Relaxed structures: IrRhAl4

In IrRhAl4, every Rh atom was replaced by Cu, Pd or Pt. Each began in the structure of IrRhAl4, and the atoms and the lattice relaxed within its symmetry.

IrRhAl4 (C2/m), relaxed in MS0 (VASP):
{"group": "C2/m", "cell": {"a": 8.584, "b": 3.561, "c": 5.816, "beta": 109.78}, "sites": [["Al", "4i", 0.16, 0.5, 0.8306], ["Al", "4i", 0.1616, 0.5, 0.3303], ["Ir", "2c", 0, 0, 0.5], ["Rh", "2a", 0, 0, 0]]}

IrRhAl4 (C2/m), relaxed in r2SCAN+SOC (our DFT code):
{"group": "C2/m", "cell": {"a": 8.574, "b": 3.566, "c": 5.835, "beta": 109.86}, "sites": [["Al", "4i", 0.1606, 0.5, 0.8311], ["Al", "4i", 0.1622, 0.5, 0.3305], ["Ir", "2c", 0, 0, 0.5], ["Rh", "2a", 0, 0, 0]]}

IrRhAl4 (C2/m), relaxed in HISS (our DFT code):
{"group": "C2/m", "cell": {"a": 8.559, "b": 3.528, "c": 5.814, "beta": 109.82}, "sites": [["Al", "4i", 0.1597, 0.5, 0.8308], ["Al", "4i", 0.1618, 0.5, 0.3302], ["Ir", "2c", 0, 0, 0.5], ["Rh", "2a", 0, 0, 0]]}

IrRhAl4 (C2/m), relaxed in HSE06 (our DFT code):
{"group": "C2/m", "cell": {"a": 8.576, "b": 3.546, "c": 5.833, "beta": 109.85}, "sites": [["Al", "4i", 0.1599, 0.5, 0.8309], ["Al", "4i", 0.1618, 0.5, 0.3302], ["Ir", "2c", 0, 0, 0.5], ["Rh", "2a", 0, 0, 0]]}

IrRhAl4 (C2/m), relaxed in optB88-vdW (CP2K):
{"group": "C2/m", "cell": {"a": 8.594, "b": 3.6, "c": 5.902, "beta": 110.05}, "sites": [["Al", "4i", 0.1612, 0.5, 0.8313], ["Al", "4i", 0.1628, 0.5, 0.331], ["Ir", "2c", 0, 0, 0.5], ["Rh", "2a", 0, 0, 0]]}

IrCuAl4 (C2/m), relaxed in PBEsol (our DFT code):
{"group": "C2/m", "cell": {"a": 8.504, "b": 3.634, "c": 5.794, "beta": 109.78}, "sites": [["Al", "4i", 0.158, 0.5, 0.8311], ["Al", "4i", 0.1646, 0.5, 0.3308], ["Cu", "2a", 0, 0, 0], ["Ir", "2c", 0, 0, 0.5]]}

IrCuAl4 (C2/m), relaxed in MS0 (VASP):
{"group": "C2/m", "cell": {"a": 8.529, "b": 3.612, "c": 5.809, "beta": 109.69}, "sites": [["Al", "4i", 0.1577, 0.5, 0.8308], ["Al", "4i", 0.164, 0.5, 0.331], ["Cu", "2a", 0, 0, 0], ["Ir", "2c", 0, 0, 0.5]]}

IrCuAl4 (C2/m), relaxed in r2SCAN+SOC (our DFT code):
{"group": "C2/m", "cell": {"a": 8.509, "b": 3.65, "c": 5.768, "beta": 109.63}, "sites": [["Al", "4i", 0.158, 0.5, 0.8309], ["Al", "4i", 0.1649, 0.5, 0.3313], ["Cu", "2a", 0, 0, 0], ["Ir", "2c", 0, 0, 0.5]]}

IrCuAl4 (C2/m), relaxed in HISS (our DFT code):
{"group": "C2/m", "cell": {"a": 8.487, "b": 3.592, "c": 5.895, "beta": 110.05}, "sites": [["Al", "4i", 0.1573, 0.5, 0.8281], ["Al", "4i", 0.165, 0.5, 0.3345], ["Cu", "2a", 0, 0, 0], ["Ir", "2c", 0, 0, 0.5]]}

IrCuAl4 (C2/m), relaxed in HSE06 (our DFT code):
{"group": "C2/m", "cell": {"a": 8.509, "b": 3.601, "c": 5.93, "beta": 110.12}, "sites": [["Al", "4i", 0.1577, 0.5, 0.8283], ["Al", "4i", 0.1648, 0.5, 0.3342], ["Cu", "2a", 0, 0, 0], ["Ir", "2c", 0, 0, 0.5]]}

IrCuAl4 (C2/m), relaxed in optB88-vdW (CP2K):
{"group": "C2/m", "cell": {"a": 8.519, "b": 3.638, "c": 6.031, "beta": 110.54}, "sites": [["Al", "4i", 0.1594, 0.5, 0.83], ["Al", "4i", 0.1646, 0.5, 0.3333], ["Cu", "2a", 0, 0, 0], ["Ir", "2c", 0, 0, 0.5]]}

IrPdAl4 (C2/m), unstable to distortion according to a learned potential, relaxed in PBEsol (our DFT code):
{"group": "C2/m", "cell": {"a": 8.574, "b": 3.571, "c": 5.993, "beta": 110.43}, "sites": [["Al", "4i", 0.16, 0.5, 0.8263], ["Al", "4i", 0.1638, 0.5, 0.3357], ["Ir", "2c", 0, 0, 0.5], ["Pd", "2a", 0, 0, 0]]}

IrPdAl4 (C2/m), unstable to distortion according to a learned potential, relaxed in MS0 (VASP):
{"group": "C2/m", "cell": {"a": 8.591, "b": 3.559, "c": 6.0, "beta": 110.39}, "sites": [["Al", "4i", 0.1596, 0.5, 0.8257], ["Al", "4i", 0.1632, 0.5, 0.3358], ["Ir", "2c", 0, 0, 0.5], ["Pd", "2a", 0, 0, 0]]}

IrPdAl4 (C2/m), unstable to distortion according to a learned potential, relaxed in r2SCAN+SOC (our DFT code):
{"group": "C2/m", "cell": {"a": 8.576, "b": 3.592, "c": 5.974, "beta": 110.34}, "sites": [["Al", "4i", 0.1602, 0.5, 0.8261], ["Al", "4i", 0.1641, 0.5, 0.3363], ["Ir", "2c", 0, 0, 0.5], ["Pd", "2a", 0, 0, 0]]}

IrPtAl4 (C2/m), relaxed in PBEsol (our DFT code):
{"group": "C2/m", "cell": {"a": 8.47, "b": 3.687, "c": 5.847, "beta": 110.22}, "sites": [["Al", "4i", 0.1617, 0.5, 0.8265], ["Al", "4i", 0.1643, 0.5, 0.3362], ["Ir", "2c", 0, 0, 0.5], ["Pt", "2a", 0, 0, 0]]}

IrPtAl4 (C2/m), relaxed in MS0 (VASP):
{"group": "C2/m", "cell": {"a": 8.468, "b": 3.697, "c": 5.806, "beta": 110.08}, "sites": [["Al", "4i", 0.1612, 0.5, 0.8264], ["Al", "4i", 0.164, 0.5, 0.3358], ["Ir", "2c", 0, 0, 0.5], ["Pt", "2a", 0, 0, 0]]}

IrPtAl4 (C2/m), relaxed in r2SCAN+SOC (our DFT code):
{"group": "C2/m", "cell": {"a": 8.465, "b": 3.707, "c": 5.832, "beta": 110.19}, "sites": [["Al", "4i", 0.1619, 0.5, 0.8265], ["Al", "4i", 0.1644, 0.5, 0.3362], ["Ir", "2c", 0, 0, 0.5], ["Pt", "2a", 0, 0, 0]]}

IrPtAl4 (C2/m), relaxed in HISS (our DFT code):
{"group": "C2/m", "cell": {"a": 8.412, "b": 3.728, "c": 5.733, "beta": 109.97}, "sites": [["Al", "4i", 0.1617, 0.5, 0.8256], ["Al", "4i", 0.1644, 0.5, 0.3369], ["Ir", "2c", 0, 0, 0.5], ["Pt", "2a", 0, 0, 0]]}

IrPtAl4 (C2/m), relaxed in HSE06 (our DFT code):
{"group": "C2/m", "cell": {"a": 8.442, "b": 3.731, "c": 5.772, "beta": 110.03}, "sites": [["Al", "4i", 0.1617, 0.5, 0.8257], ["Al", "4i", 0.1644, 0.5, 0.3369], ["Ir", "2c", 0, 0, 0.5], ["Pt", "2a", 0, 0, 0]]}

IrPtAl4 (C2/m), relaxed in optB88-vdW (CP2K):
{"group": "C2/m", "cell": {"a": 8.507, "b": 3.696, "c": 5.988, "beta": 110.64}, "sites": [["Al", "4i", 0.1621, 0.5, 0.8261], ["Al", "4i", 0.1645, 0.5, 0.3368], ["Ir", "2c", 0, 0, 0.5], ["Pt", "2a", 0, 0, 0]]}
